Crystal record: InGaS3 (R3m)

This crystal was modelled from InGaTe3 (R3m; itself made from In2Te3 by substitution) by replacing Te by S.

How was it computed?
VASP relaxed the cell in r2SCAN+D3(BJ), with PBE PAW potentials (S, Ga_d, In_d), a 450 eV cutoff, Gaussian smearing of 0.1 eV. That geometry also served for the hybrid HSE06+D3(BJ) (VASP). A copy was also relaxed with rev-vdW-DF2 (VASP).

Computing times, on virtual CPUs of a shared AMD EPYC server
Method | k-points | One run
r2SCAN+D3(BJ) (VASP) | 12×12×12 | 4.3 min on 2 CPUs
rev-vdW-DF2 (VASP) | 12×12×12 | 2.3 min on 2 CPUs
HSE06+D3(BJ) (VASP) | 7×7×7 | 52 min on 16 CPUs
One run is the wall time to compute the 5-atom cell from scratch, at fixed geometry with those k-points, plus any analysis of its bands, orbitals and charges, which differs between methods.

A machine-learned potential finds that this structure, once disturbed, distorts and gains at least 79 meV per atom. The formation energy's elemental references include the S8 molecule.

Where are the atoms?
The crystal is trigonal (R3m). Its primitive cell in JSON:
{"lattice_angstrom": [[1.8288, 3.1675, 0.0], [-1.8288, 3.1675, 0.0], [0.0, -2.1117, 8.8471]], "species": ["Ga", "In", "S", "S", "S"], "fractional": [[0.4004, 0.4004, 0.2011], [0.6024, 0.6024, 0.8072], [0.2199, 0.2199, 0.6596], [0.7738, 0.7738, 0.3214], [0.0035, 0.0035, 0.0106]]}

What does the calculation predict?
Property | r2SCAN+D3(BJ) | HSE06+D3(BJ) | rev-vdW-DF2
Band gap (eV) | 0.66 | 1.16 | 0.18
Formation energy (eV/atom) | −0.731 | n/a | −0.622
Volume per atom (Å³) | 20.50 | n/a | 20.66
Harmonic-mean electron mass (m_e) | 0.268 | n/a | n/a

In r2SCAN+D3(BJ) the gap is indirect; the valence edge is mainly S p. BEEF-vdW in the program VASP disagrees on the volume per atom, giving 22.46 Å³.

What has been measured?
A sample of this composition has been made, with a cell that fits P65 (Toksumakov et al., 2022).